Cr2Co3Cu (P4/mmm)

This crystal was derived from Cr2Rh3Cu (P4/mmm) by replacing Rh by Co.

VASP relaxed the cell in PBEsol, with PBE PAW potentials (Cr_pv, Co, Cu), a 500 eV cutoff, Gaussian smearing of 0.1 eV. A copy was also relaxed with the machine-learned potential SevenNet-0.

Computing times, on virtual CPUs of a shared Intel Xeon server
Method | k-points | One run
PBEsol (VASP) | 13×13×3 | not given
SevenNet-0 | n/a | under 1 s on 1 CPU
PBEsol+DMFT (w2dynamics) | 20×20×4 | 9.7 min on 16 CPUs
One run is the wall time to compute the 6-atom cell from scratch, at fixed geometry with those k-points, plus any analysis of its bands, orbitals and charges, which differs between methods. DMFT's k-points and times are for primitive cells, which can have fewer atoms, and one run covers its bands and all the iterations of its loop.

The density of states is a broadened average over interpolated bands, and can be 20% or more from the value at the Fermi level itself. The spins were started parallel, and another order may lie lower.

data_Cr2Co3Cu
_symmetry_space_group_name_H-M 'P4/mmm'
_symmetry_Int_Tables_number 123
_cell_length_a 2.468
_cell_length_b 2.468
_cell_length_c 10.369
_cell_angle_alpha 90
_cell_angle_beta 90
_cell_angle_gamma 90
loop_
_atom_site_label
_atom_site_fract_x
_atom_site_fract_y
_atom_site_fract_z
Cr1 0 0 0.1666
Cu1 0 0 0.5
Co1 0.5 0.5 0
Co2 0.5 0.5 0.3262

At 0 K, SevenNet-0 finds no imaginary vibration at the zone centre. In PBEsol it is unstable against its elements.

Property | PBEsol | SevenNet-0
Formation energy (eV/atom) | 0.080 | 0.053
Spin moment per atom (μB) | 0.08 | n/a
Volume per atom (Å³) | 10.53 | 11.14
Bulk modulus (GPa) | n/a | 162
Density of states at E_F (states/eV per atom) | 1.20 | n/a

It has no band gap in PBEsol, and the states at the Fermi level are mainly Co d and Cr d. In ABINIT, PBEsol gives a spin moment per atom of 0.00 μB. Dynamical mean-field theory (PBEsol+DMFT in w2dynamics; U = 7.3 eV and J = 0.88 eV on Co d; U = 4.5 eV and J = 0.7 eV on Cr d) describes the paramagnet at 600 K. Such results depend on U and J. The paramagnet is a Fermi liquid. It has a mass enhancement of 1.5 and no large unscreened d moment.